Relaxed structures: Ca4AuCu3

In Ca4AuCu3, every Ca atom was replaced by Li or Sr. Each began in the structure of Ca4AuCu3, and the atoms and the lattice relaxed within its symmetry.

Ca4AuCu3 (Pmm2), relaxed in PBEsol (VASP):
{"group": "Pmm2", "cell": {"a": 4.059, "b": 4.296, "c": 10.705}, "sites": [["Au", "1d", 0.5, 0.5, 0.0746], ["Ca", "1a", 0, 0, 0.0001], ["Ca", "1b", 0, 0.5, 0.2874], ["Ca", "1c", 0.5, 0, 0.5036], ["Ca", "1d", 0.5, 0.5, 0.7843], ["Cu", "1a", 0, 0, 0.7009], ["Cu", "1b", 0, 0.5, 0.586], ["Cu", "1c", 0.5, 0, 0.2128]]}

Ca4AuCu3 (Pmm2), relaxed in LDA (SIESTA):
{"group": "Pmm2", "cell": {"a": 3.975, "b": 4.214, "c": 10.524}, "sites": [["Au", "1d", 0.5, 0.5, 0.0742], ["Ca", "1a", 0, 0, 0.9981], ["Ca", "1b", 0, 0.5, 0.2899], ["Ca", "1c", 0.5, 0, 0.5026], ["Ca", "1d", 0.5, 0.5, 0.7838], ["Cu", "1a", 0, 0, 0.7003], ["Cu", "1b", 0, 0.5, 0.5849], ["Cu", "1c", 0.5, 0, 0.2159]]}

Li4AuCu3 (Pmm2), unstable to distortion according to a learned potential, relaxed in PBEsol (VASP):
{"group": "Pmm2", "cell": {"a": 2.604, "b": 4.286, "c": 9.909}, "sites": [["Au", "1d", 0.5, 0.5, 0.0709], ["Cu", "1a", 0, 0, 0.7041], ["Cu", "1b", 0, 0.5, 0.5805], ["Cu", "1c", 0.5, 0, 0.221], ["Li", "1a", 0, 0, 0.975], ["Li", "1b", 0, 0.5, 0.3133], ["Li", "1c", 0.5, 0, 0.4782], ["Li", "1d", 0.5, 0.5, 0.8068]]}

Li4AuCu3 (Pmm2), unstable to distortion according to a learned potential, relaxed in LDA (SIESTA):
{"group": "Pmm2", "cell": {"a": 2.562, "b": 4.206, "c": 9.615}, "sites": [["Au", "1d", 0.5, 0.5, 0.0689], ["Cu", "1a", 0, 0, 0.7058], ["Cu", "1b", 0, 0.5, 0.578], ["Cu", "1c", 0.5, 0, 0.2247], ["Li", "1a", 0, 0, 0.9748], ["Li", "1b", 0, 0.5, 0.3133], ["Li", "1c", 0.5, 0, 0.4801], ["Li", "1d", 0.5, 0.5, 0.8041]]}

Sr4AuCu3 (Pmm2), relaxed in PBEsol (VASP):
{"group": "Pmm2", "cell": {"a": 4.353, "b": 4.43, "c": 11.396}, "sites": [["Au", "1d", 0.5, 0.5, 0.0794], ["Cu", "1a", 0, 0, 0.6961], ["Cu", "1b", 0, 0.5, 0.5919], ["Cu", "1c", 0.5, 0, 0.206], ["Sr", "1a", 0, 0, 0.0023], ["Sr", "1b", 0, 0.5, 0.2849], ["Sr", "1c", 0.5, 0, 0.505], ["Sr", "1d", 0.5, 0.5, 0.784]]}

Sr4AuCu3 (Pmm2), relaxed in LDA (SIESTA):
{"group": "Pmm2", "cell": {"a": 4.263, "b": 4.336, "c": 11.172}, "sites": [["Au", "1d", 0.5, 0.5, 0.0785], ["Cu", "1a", 0, 0, 0.6963], ["Cu", "1b", 0, 0.5, 0.5912], ["Cu", "1c", 0.5, 0, 0.2085], ["Sr", "1a", 0, 0, 0.0001], ["Sr", "1b", 0, 0.5, 0.2875], ["Sr", "1c", 0.5, 0, 0.5036], ["Sr", "1d", 0.5, 0.5, 0.7841]]}

Sr4AuCu3 (Pmm2), held on the lattice of Ca4AuCu3, relaxed in r2SCAN (VASP):
{"group": "Pmm2", "cell": {"a": 4.133, "b": 4.33, "c": 10.796}, "sites": [["Au", "1d", 0.5, 0.5, 0.0766], ["Cu", "1a", 0, 0, 0.7002], ["Cu", "1b", 0, 0.5, 0.586], ["Cu", "1c", 0.5, 0, 0.2121], ["Sr", "1a", 0, 0, 0.9972], ["Sr", "1b", 0, 0.5, 0.2919], ["Sr", "1c", 0.5, 0, 0.5019], ["Sr", "1d", 0.5, 0.5, 0.7839]]}

Sr4AuCu3 (Pmm2), held on the lattice of Ca4AuCu3, relaxed in PBEsol (VASP):
{"group": "Pmm2", "cell": {"a": 4.059, "b": 4.297, "c": 10.705}, "sites": [["Au", "1d", 0.5, 0.5, 0.0763], ["Cu", "1a", 0, 0, 0.7016], ["Cu", "1b", 0, 0.5, 0.5843], ["Cu", "1c", 0.5, 0, 0.213], ["Sr", "1a", 0, 0, 0.9969], ["Sr", "1b", 0, 0.5, 0.2921], ["Sr", "1c", 0.5, 0, 0.5017], ["Sr", "1d", 0.5, 0.5, 0.7839]]}

Sr4AuCu3 (Pmm2), held on the lattice of Ca4AuCu3, relaxed in LDA (SIESTA):
{"group": "Pmm2", "cell": {"a": 3.975, "b": 4.213, "c": 10.524}, "sites": [["Au", "1d", 0.5, 0.5, 0.0763], ["Cu", "1a", 0, 0, 0.7004], ["Cu", "1b", 0, 0.5, 0.5841], ["Cu", "1c", 0.5, 0, 0.2155], ["Sr", "1a", 0, 0, 0.9943], ["Sr", "1b", 0, 0.5, 0.2952], ["Sr", "1c", 0.5, 0, 0.5006], ["Sr", "1d", 0.5, 0.5, 0.7833]]}
